Relaxed structures: Ge5Si3

In Ge5Si3, one Si atom in 12 (site 1 of 3) was replaced by B, P or Mn. All runs used one cell of 32 atoms, in which the atoms and the lattice relaxed.

P substituting for Si (site 1 of 3) in Ge5Si3 (R3m), 1 in 12, relaxed in PBEsol (GPAW):
{"group": "R3m", "cell": {"a": 7.909, "c": 38.587}, "sites": [["Ge", "3a", 0, 0, 0.0002], ["Ge", "3a", 0, 0, 0.1872], ["Ge", "3a", 0, 0, 0.2509], ["Ge", "3a", 0, 0, 0.4383], ["Ge", "3a", 0, 0, 0.749], ["Ge", "9b", 0.0001, 0.5001, 0.0001], ["Ge", "9b", 0.0007, 0.5003, 0.7495], ["Ge", "9b", 0.0008, 0.5004, 0.4378], ["Ge", "9b", 0.0014, 0.5007, 0.251], ["Ge", "9b", 0.1687, 0.3375, 0.5203], ["P", "3a", 0, 0, 0.5003], ["Si", "3a", 0, 0, 0.6869], ["Si", "3a", 0, 0, 0.9373], ["Si", "9b", 0.0005, 0.5002, 0.9378], ["Si", "9b", 0.1672, 0.3343, 0.0205], ["Si", "9b", 0.1678, 0.3357, 0.8329]]}

Mn substituting for Si (site 1 of 3) in Ge5Si3 (R3m), 1 in 12, spin-polarized, relaxed in PBEsol (GPAW) (doubtful):
{"group": "R3m", "cell": {"a": 7.922, "c": 38.573}, "sites": [["Ge", "3a", 0, 0, 0.0004], ["Ge", "3a", 0, 0, 0.1867], ["Ge", "3a", 0, 0, 0.2505], ["Ge", "3a", 0, 0, 0.4391], ["Ge", "3a", 0, 0, 0.7494], ["Ge", "9b", 0.0005, 0.5002, 0.1863], ["Ge", "9b", 0.1667, 0.3335, 0.7714], ["Ge", "9b", 0.1668, 0.3336, 0.3333], ["Ge", "9b", 0.1668, 0.3337, 0.5838], ["Ge", "9b", 0.1669, 0.3339, 0.0828], ["Mn", "3a", 0, 0, 0.5013], ["Si", "3a", 0, 0, 0.6872], ["Si", "3a", 0, 0, 0.9378], ["Si", "9b", 0.0009, 0.5004, 0.5003], ["Si", "9b", 0.1667, 0.3334, 0.2708], ["Si", "9b", 0.167, 0.334, 0.0205]]}
